Relaxed structures: Mg2Sc6O

Biaxial strain was applied to Mg2Sc6O in the (001) plane. Positive strain is tensile. Indices refer to the conventional cell of the ordered crystal (Fm-3m). The atoms and the rest of the lattice relaxed, so that the only stress is the imposed one.

Mg2Sc6O (Fm-3m), relaxed in BEEF-vdW (VASP):
{"group": "Fm-3m", "cell": {"a": 9.103}, "sites": [["Mg", "8c", 0.25, 0.25, 0.25], ["O", "4a", 0, 0, 0], ["Sc", "24e", 0, 0, 0.2465]]}

Mg2Sc6O (Fm-3m), relaxed in r2SCAN+D3(BJ)-ATM (our DFT code):
{"group": "Fm-3m", "cell": {"a": 9.052}, "sites": [["Mg", "8c", 0.25, 0.25, 0.25], ["O", "4a", 0, 0, 0], ["Sc", "24e", 0, 0, 0.2454]]}

Mg2Sc6O (Fm-3m), relaxed in HSE06 (our DFT code):
{"group": "Fm-3m", "cell": {"a": 9.104}, "sites": [["Mg", "8c", 0.25, 0.25, 0.25], ["O", "4a", 0, 0, 0], ["Sc", "24e", 0, 0, 0.2439]]}

Mg2Sc6O (Fm-3m), -1.2% biaxial strain in the (001) plane, relaxed in r2SCAN (our DFT code):
{"group": "I4/mmm", "cell": {"a": 6.355, "c": 9.197}, "sites": [["Mg", "4d", 0, 0.5, 0.25], ["O", "2a", 0, 0, 0], ["Sc", "4e", 0, 0, 0.2432], ["Sc", "8h", 0.2464, 0.2464, 0]]}

Mg2Sc6O (Fm-3m), -1.2% biaxial strain in the (001) plane, relaxed in PBEsol (Quantum ESPRESSO):
{"group": "I4/mmm", "cell": {"a": 6.286, "c": 9.095}, "sites": [["Mg", "4d", 0, 0.5, 0.25], ["O", "2a", 0, 0, 0], ["Sc", "4e", 0, 0, 0.2435], ["Sc", "8h", 0.2465, 0.2465, 0]]}

Mg2Sc6O (Fm-3m), -1.2% biaxial strain in the (001) plane, relaxed in BEEF-vdW (VASP):
{"group": "I4/mmm", "cell": {"a": 6.36, "c": 9.201}, "sites": [["Mg", "4d", 0, 0.5, 0.25], ["O", "2a", 0, 0, 0], ["Sc", "4e", 0, 0, 0.2451], ["Sc", "8h", 0.2477, 0.2477, 0]]}

Mg2Sc6O (Fm-3m), -1.2% biaxial strain in the (001) plane, relaxed in r2SCAN+D3(BJ)-ATM (our DFT code):
{"group": "I4/mmm", "cell": {"a": 6.324, "c": 9.153}, "sites": [["Mg", "4d", 0, 0.5, 0.25], ["O", "2a", 0, 0, 0], ["Sc", "4e", 0, 0, 0.2436], ["Sc", "8h", 0.2468, 0.2468, 0]]}

Mg2Sc6O (Fm-3m), -1.2% biaxial strain in the (001) plane, relaxed in HSE06 (our DFT code):
{"group": "I4/mmm", "cell": {"a": 6.361, "c": 9.201}, "sites": [["Mg", "4d", 0, 0.5, 0.25], ["O", "2a", 0, 0, 0], ["Sc", "4e", 0, 0, 0.2423], ["Sc", "8h", 0.2454, 0.2454, 0]]}

Mg2Sc6O (Fm-3m), -2.4% biaxial strain in the (001) plane, relaxed in r2SCAN (our DFT code):
{"group": "I4/mmm", "cell": {"a": 6.278, "c": 9.296}, "sites": [["Mg", "4d", 0, 0.5, 0.25], ["O", "2a", 0, 0, 0], ["Sc", "4e", 0, 0, 0.2416], ["Sc", "8h", 0.2479, 0.2479, 0]]}

Mg2Sc6O (Fm-3m), -2.4% biaxial strain in the (001) plane, relaxed in PBEsol (Quantum ESPRESSO):
{"group": "I4/mmm", "cell": {"a": 6.21, "c": 9.192}, "sites": [["Mg", "4d", 0, 0.5, 0.25], ["O", "2a", 0, 0, 0], ["Sc", "4e", 0, 0, 0.242], ["Sc", "8h", 0.2479, 0.2479, 0]]}

Mg2Sc6O (Fm-3m), -2.4% biaxial strain in the (001) plane, relaxed in BEEF-vdW (VASP):
{"group": "I4/mmm", "cell": {"a": 6.282, "c": 9.297}, "sites": [["Mg", "4d", 0, 0.5, 0.25], ["O", "2a", 0, 0, 0], ["Sc", "4e", 0, 0, 0.2438], ["Sc", "8h", 0.249, 0.249, 0]]}

Mg2Sc6O (Fm-3m), -2.4% biaxial strain in the (001) plane, relaxed in r2SCAN+D3(BJ)-ATM (our DFT code):
{"group": "I4/mmm", "cell": {"a": 6.247, "c": 9.251}, "sites": [["Mg", "4d", 0, 0.5, 0.25], ["O", "2a", 0, 0, 0], ["Sc", "4e", 0, 0, 0.2419], ["Sc", "8h", 0.2483, 0.2483, 0]]}

Mg2Sc6O (Fm-3m), -2.4% biaxial strain in the (001) plane, relaxed in HSE06 (our DFT code):
{"group": "I4/mmm", "cell": {"a": 6.283, "c": 9.295}, "sites": [["Mg", "4d", 0, 0.5, 0.25], ["O", "2a", 0, 0, 0], ["Sc", "4e", 0, 0, 0.2409], ["Sc", "8h", 0.2468, 0.2468, 0]]}

Mg2Sc6O (Fm-3m), -3.6% biaxial strain in the (001) plane, relaxed in r2SCAN (our DFT code):
{"group": "I4/mmm", "cell": {"a": 6.201, "c": 9.396}, "sites": [["Mg", "4d", 0, 0.5, 0.25], ["O", "2a", 0, 0, 0], ["Sc", "4e", 0, 0, 0.24], ["Sc", "8h", 0.2494, 0.2494, 0]]}

Mg2Sc6O (Fm-3m), -3.6% biaxial strain in the (001) plane, relaxed in PBEsol (Quantum ESPRESSO):
{"group": "I4/mmm", "cell": {"a": 6.134, "c": 9.292}, "sites": [["Mg", "4d", 0, 0.5, 0.25], ["O", "2a", 0, 0, 0], ["Sc", "4e", 0, 0, 0.2406], ["Sc", "8h", 0.2493, 0.2493, 0]]}

Mg2Sc6O (Fm-3m), -3.6% biaxial strain in the (001) plane, relaxed in BEEF-vdW (VASP):
{"group": "I4/mmm", "cell": {"a": 6.205, "c": 9.396}, "sites": [["Mg", "4d", 0, 0.5, 0.25], ["O", "2a", 0, 0, 0], ["Sc", "4e", 0, 0, 0.2425], ["Sc", "8h", 0.2496, 0.2496, 0.5]]}

Mg2Sc6O (Fm-3m), -3.6% biaxial strain in the (001) plane, relaxed in r2SCAN+D3(BJ)-ATM (our DFT code):
{"group": "I4/mmm", "cell": {"a": 6.17, "c": 9.351}, "sites": [["Mg", "4d", 0, 0.5, 0.25], ["O", "2a", 0, 0, 0], ["Sc", "4e", 0, 0, 0.2402], ["Sc", "8h", 0.2499, 0.2499, 0]]}

Mg2Sc6O (Fm-3m), -3.6% biaxial strain in the (001) plane, relaxed in HSE06 (our DFT code):
{"group": "I4/mmm", "cell": {"a": 6.206, "c": 9.39}, "sites": [["Mg", "4d", 0, 0.5, 0.25], ["O", "2a", 0, 0, 0], ["Sc", "4e", 0, 0, 0.2394], ["Sc", "8h", 0.2483, 0.2483, 0]]}

Mg2Sc6O (Fm-3m), -3.6% biaxial strain in the (001) plane, other dimensions held, relaxed in r2SCAN (our DFT code):
{"group": "I4/mmm", "cell": {"a": 6.201, "c": 9.097}, "sites": [["Mg", "4d", 0, 0.5, 0.25], ["O", "2a", 0, 0, 0], ["Sc", "4e", 0, 0, 0.2433], ["Sc", "8h", 0.2488, 0.2488, 0]]}

Mg2Sc6O (Fm-3m), -3.6% biaxial strain in the (001) plane, other dimensions held, relaxed in PBEsol (Quantum ESPRESSO):
{"group": "I4/mmm", "cell": {"a": 6.134, "c": 8.998}, "sites": [["Mg", "4d", 0, 0.5, 0.25], ["O", "2a", 0, 0, 0], ["Sc", "4e", 0, 0, 0.2438], ["Sc", "8h", 0.2488, 0.2488, 0]]}

Mg2Sc6O (Fm-3m), -3.6% biaxial strain in the (001) plane, other dimensions held, relaxed in BEEF-vdW (VASP):
{"group": "I4/mmm", "cell": {"a": 6.205, "c": 9.103}, "sites": [["Mg", "4d", 0, 0.5, 0.25], ["O", "2a", 0, 0, 0], ["Sc", "4e", 0, 0, 0.2452], ["Sc", "8h", 0.2499, 0.2499, 0]]}

Mg2Sc6O (Fm-3m), -3.6% biaxial strain in the (001) plane, other dimensions held, relaxed in r2SCAN+D3(BJ)-ATM (our DFT code):
{"group": "I4/mmm", "cell": {"a": 6.17, "c": 9.052}, "sites": [["Mg", "4d", 0, 0.5, 0.25], ["O", "2a", 0, 0, 0], ["Sc", "4e", 0, 0, 0.2436], ["Sc", "8h", 0.2492, 0.2492, 0]]}

Mg2Sc6O (Fm-3m), -3.6% biaxial strain in the (001) plane, other dimensions held, relaxed in HSE06 (our DFT code):
{"group": "I4/mmm", "cell": {"a": 6.206, "c": 9.104}, "sites": [["Mg", "4d", 0, 0.5, 0.25], ["O", "2a", 0, 0, 0], ["Sc", "4e", 0, 0, 0.2426], ["Sc", "8h", 0.2478, 0.2478, 0]]}
